Pb3ZnS2Se2 (P3m1)

This crystal was derived from Cd3ZnS2Se2 (P3m1; itself made from CdSe by substitution) by replacing Cd by Pb.

The geometry is from PBEsol (VASP, 450 eV cutoff) under symmetry constraints. Single-point runs followed with the hybrid HSE06 (VASP). Values from the machine-learned potential MACE-MPA-0 follow a separate relaxation.

Computing times, on virtual CPUs of a shared server
Method | k-points | One run
PBEsol (VASP) | 8×8×2 | 2.6 min on 1 CPU
HSE06 (VASP) | 4×4×1 | 4.1 min on 2 CPUs
MACE-MPA-0 | n/a | under 1 s on 1 CPU
One run is the wall time to compute the 8-atom cell from scratch, at fixed geometry with those k-points, plus any analysis of its bands, orbitals and charges, which differs between methods.

The cell's proportions changed by 36% as it relaxed. A machine-learned potential finds that this structure, once disturbed, distorts and gains at least 68 meV per atom. Spin-orbit coupling is left out of the properties listed below, though the crystal holds Pb. The formation energy's elemental references include the S8 molecule.

The crystal is trigonal (P3m1). Its primitive cell in fractional coordinates:
a, b, c = 3.97, 3.97, 17.844 Å; α, β, γ = 90°, 90°, 120°
S 0.6667 0.3333 0.4724
S 0.6667 0.3333 0.922
Zn 0.3333 0.6667 0.4996
Se 0.3333 0.6667 0.1912
Se 0.3333 0.6667 0.6461
Pb 0.6667 0.3333 0.2819
Pb 0.6667 0.3333 0.7359
Pb 0.3333 0.6667 0.0026

Zn has 3 S at 2.34 and 1 Se at 2.62 Å.

Property | Method and value
Band gap (eV) | PBEsol gives 0.79, HSE06 gives 1.36
Formation energy (eV/atom) | PBEsol gives −0.387, MACE-MPA-0 gives −0.437
Volume per atom (Å³) | PBEsol gives 30.44, MACE-MPA-0 gives 32.68
Harmonic-mean electron mass (m_e) | PBEsol gives 0.482
Harmonic-mean hole mass (m_e) | PBEsol gives 0.56

In PBEsol the gap is indirect; the valence edge is mainly Se p and S p. mBJ in the program VASP has no result, as it failed a test of convergence.

At 0 K, MACE-MPA-0 finds a vibration that is very soft or unstable.